Relaxed structures: Mn2Fe2PdNi3

In Mn2Fe2PdNi3, every Pd atom was replaced by Co or Pt. Each began in the structure of Mn2Fe2PdNi3, and the atoms and the lattice relaxed within its symmetry.

Mn2Fe2PdNi3 (C2/m), spin-polarized, relaxed in r2SCAN:
{"group": "C2/m", "cell": {"a": 8.849, "b": 5.255, "c": 5.258, "beta": 126.44}, "sites": [["Fe", "4f", 0.25, 0.25, 0.5], ["Mn", "4e", 0.25, 0.25, 0], ["Ni", "2a", 0, 0, 0], ["Ni", "2b", 0, 0.5, 0], ["Ni", "2c", 0, 0, 0.5], ["Pd", "2d", 0, 0.5, 0.5]]}

Mn2Fe2PtNi3 (started in C2/m), spin-polarized, relaxed in r2SCAN:
{"group": "C2", "cell": {"a": 8.855, "b": 5.257, "c": 5.258, "beta": 126.16}, "sites": [["Fe", "4c", 0.25, 0.2499, 0.5], ["Mn", "4c", 0.25, 0.25, 0], ["Ni", "2a", 0, 0, 0], ["Ni", "2a", 0, 0.5, 0], ["Ni", "2b", 0, 0, 0.5], ["Pt", "2b", 0, 0.5, 0.5]]}
